Orthorhombic Sc3HfAl2Rh6 from first principles

Sc3HfAl2Rh6 was modelled from ScZrRh2 (Fm-3m) by replacing Zr by Hf, then replacing 66.7% of the Hf by Al in an ordered pattern.

We optimised the atoms and lattice with plane-wave PBEsol, keeping the symmetry. For comparison we relaxed it with the machine-learned potential SevenNet-l3i5.

Computing times, on virtual CPUs of a shared AMD EPYC server
Method | k-points | One run
PBEsol | 7×7×7 | 55 s on 1 CPU
r2SCAN | 7×7×7 | 66 s on 1 CPU
SevenNet-l3i5 | n/a | under 1 s on 1 CPU
One run is the wall time to compute the 12-atom cell from scratch, at fixed geometry with those k-points, plus any analysis of its bands, orbitals and charges, which differs between methods.

The density of states is a broadened average over interpolated bands, and can be 20% or more from the value at the Fermi level itself.

The crystal is orthorhombic (Immm). Its primitive cell in extended XYZ format, in Å:
12
Lattice="0 3.104 3.104 6.3436 0 0 -3.1718 3.1021 -6.2061" pbc="T T T"
Sc 0 0.067 -0.067
Sc 0 3.103 -3.103
Sc 3.172 3.036 0.068
Al 0 6.194 -3.09
Al 0 3.115 -0.011
Hf 3.172 3.103 -3.103
Rh -1.589 4.648 -4.648
Rh 1.578 4.655 -1.551
Rh 4.755 1.557 -1.557
Rh 1.589 4.648 -4.648
Rh -1.578 4.655 -1.551
Rh 1.589 1.557 -1.557

At 0 K, PBEsol finds no imaginary vibration at the zone centre. Its PBEsol energy of mixing from ScHfRh2 and ScAlRh2 in the Fm-3m structure is +11 meV/atom.

Property | PBEsol | SevenNet-l3i5
Formation energy (eV/atom) | −1.022 | −1.056
Volume per atom (Å³) | 15.27 | 15.94
Bulk modulus (GPa) | 178 | 168
Density of states within 0.4 eV of E_F (states/eV per atom) | 0.40 | n/a
Shear modulus (GPa) | 66 | 28
Debye temperature from elasticity (K) | 366 | 243

It has no band gap in PBEsol.